Relaxed structures: ZnS

In ZnS, one Zn atom in 20 (site 4 of 5) was replaced by Al or Ga. All runs used one cell of 40 atoms, in which the atoms and the lattice relaxed.

Al substituting for Zn (site 4 of 5) in ZnS (R3m), 1 in 20, relaxed in r2SCAN:
{"group": "R3m", "cell": {"a": 7.646, "c": 46.665}, "sites": [["Al", "3a", 0, 0, 0.7669], ["S", "3a", 0, 0, 0.1823], ["S", "3a", 0, 0, 0.4501], ["S", "3a", 0, 0, 0.5834], ["S", "3a", 0, 0, 0.718], ["S", "3a", 0, 0, 0.9831], ["S", "9b", 0.0004, 0.5002, 0.1832], ["S", "9b", 0.0007, 0.5004, 0.7166], ["S", "9b", 0.0064, 0.5032, 0.4494], ["S", "9b", 0.1671, 0.3341, 0.3169], ["S", "9b", 0.1671, 0.3342, 0.9166], ["Zn", "3a", 0, 0, 0.0329], ["Zn", "3a", 0, 0, 0.2329], ["Zn", "3a", 0, 0, 0.5002], ["Zn", "3a", 0, 0, 0.6333], ["Zn", "9b", 0.0022, 0.5011, 0.5005], ["Zn", "9b", 0.0035, 0.5018, 0.0335], ["Zn", "9b", 0.1668, 0.3335, 0.567], ["Zn", "9b", 0.167, 0.3339, 0.9667], ["Zn", "9b", 0.1694, 0.3389, 0.0996]]}

Al substituting for Zn (site 4 of 5) in ZnS (R3m), 1 in 20, relaxed in PBEsol:
{"group": "R3m", "cell": {"a": 7.601, "c": 46.381}, "sites": [["Al", "3a", 0, 0, 0.7669], ["S", "3a", 0, 0, 0.1824], ["S", "3a", 0, 0, 0.4502], ["S", "3a", 0, 0, 0.5834], ["S", "3a", 0, 0, 0.7177], ["S", "3a", 0, 0, 0.983], ["S", "9b", 0.0004, 0.5002, 0.1833], ["S", "9b", 0.0009, 0.5004, 0.7166], ["S", "9b", 0.004, 0.502, 0.4495], ["S", "9b", 0.167, 0.3341, 0.3168], ["S", "9b", 0.1671, 0.3342, 0.9166], ["Zn", "3a", 0, 0, 0.0328], ["Zn", "3a", 0, 0, 0.233], ["Zn", "3a", 0, 0, 0.5003], ["Zn", "3a", 0, 0, 0.6333], ["Zn", "9b", 0.0021, 0.501, 0.5006], ["Zn", "9b", 0.0034, 0.5017, 0.0334], ["Zn", "9b", 0.1668, 0.3335, 0.567], ["Zn", "9b", 0.167, 0.3339, 0.9667], ["Zn", "9b", 0.1696, 0.3391, 0.0995]]}

Ga substituting for Zn (site 4 of 5) in ZnS (R3m), 1 in 20, spin-polarized, relaxed in r2SCAN:
{"group": "R3m", "cell": {"a": 7.643, "c": 47.011}, "sites": [["Ga", "3a", 0, 0, 0.7661], ["S", "3a", 0, 0, 0.1847], ["S", "3a", 0, 0, 0.4501], ["S", "3a", 0, 0, 0.5835], ["S", "3a", 0, 0, 0.7132], ["S", "3a", 0, 0, 0.9834], ["S", "9b", 0.0005, 0.5003, 0.1834], ["S", "9b", 0.0015, 0.5008, 0.5834], ["S", "9b", 0.0019, 0.501, 0.9826], ["S", "9b", 0.1669, 0.3338, 0.0501], ["S", "9b", 0.1723, 0.3445, 0.7846], ["Zn", "3a", 0, 0, 0.0333], ["Zn", "3a", 0, 0, 0.2343], ["Zn", "3a", 0, 0, 0.5], ["Zn", "3a", 0, 0, 0.6335], ["Zn", "9b", 0.001, 0.5005, 0.2334], ["Zn", "9b", 0.0013, 0.5006, 0.633], ["Zn", "9b", 0.0036, 0.5018, 0.0323], ["Zn", "9b", 0.1671, 0.3342, 0.1], ["Zn", "9b", 0.168, 0.336, 0.8343]]}

Ga substituting for Zn (site 4 of 5) in ZnS (R3m), 1 in 20, spin-polarized, relaxed in PBEsol:
{"group": "R3m", "cell": {"a": 7.601, "c": 46.629}, "sites": [["Ga", "3a", 0, 0, 0.2329], ["S", "3a", 0, 0, 0.0166], ["S", "3a", 0, 0, 0.2851], ["S", "3a", 0, 0, 0.4166], ["S", "3a", 0, 0, 0.55], ["S", "3a", 0, 0, 0.8155], ["S", "9b", 0.0003, 0.5001, 0.2834], ["S", "9b", 0.0123, 0.5061, 0.5492], ["S", "9b", 0.1668, 0.3336, 0.15], ["S", "9b", 0.1672, 0.3343, 0.3505], ["S", "9b", 0.1674, 0.3347, 0.75], ["Zn", "3a", 0, 0, 0.3667], ["Zn", "3a", 0, 0, 0.5], ["Zn", "3a", 0, 0, 0.7657], ["Zn", "3a", 0, 0, 0.9668], ["Zn", "9b", 0.0019, 0.5009, 0.2337], ["Zn", "9b", 0.0026, 0.5013, 0.4992], ["Zn", "9b", 0.167, 0.334, 0.1], ["Zn", "9b", 0.1672, 0.3343, 0.7002], ["Zn", "9b", 0.1679, 0.3359, 0.3007]]}
